Computed properties of SrCo2AsP (P4/mmm)

SrCo2AsP was derived from SrCo2As2 (I4/mmm) by making a 1 + 1 superlattice of As and P (100) planes (on the ordered crystal's own axes).

How was it computed?
We optimised the atoms and lattice with plane-wave PBE in VASP, keeping the symmetry. For comparison we relaxed it with the machine-learned potential MACE-MPA-0.

Computing times, on virtual CPUs of a shared server
Method | k-points | One run
PBE (VASP) | 9×9×3 | 3.3 min on 2 CPUs
TPSS (VASP) | 9×9×3 | 32 min on 8 CPUs
MACE-MPA-0 | n/a | under 1 s on 1 CPU
One run is the wall time to compute the 10-atom cell from scratch, at fixed geometry with those k-points, plus any analysis of its bands, orbitals and charges, which differs between methods.

The density of states is a broadened average over interpolated bands, and can be 20% or more from the value at the Fermi level itself. The formation energy's elemental references include orthorhombic P. Bulk SrCo2AsP (1 + 1 superlattice) was computed with parallel spins. At its relaxed geometry under PBE, the lower of two antiparallel starts ends within 15 meV per magnetic atom, so the true order is left open.

Where are the atoms?
Tetragonal, P4/mmm (No. 123), with a = 3.852 Å, c = 11.798 Å
Co 4i (0, 1/2, 0.2617)
P 2g (0, 0, 0.3527)
As 2h (1/2, 1/2, 0.1495)
Sr 1a (0, 0, 0), 1d (1/2, 1/2, 1/2)

What does the calculation predict?
Formation energy (eV/atom): PBE gives −0.728, MACE-MPA-0 gives −0.736
Spin moment per atom (μB): PBE gives 0.17
Volume per atom (Å³): PBE gives 17.51, MACE-MPA-0 gives 17.47
Bulk modulus (GPa): MACE-MPA-0 gives 89
Density of states within 0.4 eV of E_F (states/eV per atom): PBE gives 0.73

It has no band gap in PBE, and the states at the Fermi level are mainly Co d.

What is known of its stability?
At 0 K, MACE-MPA-0 finds no imaginary vibration in a supercell of 40 atoms.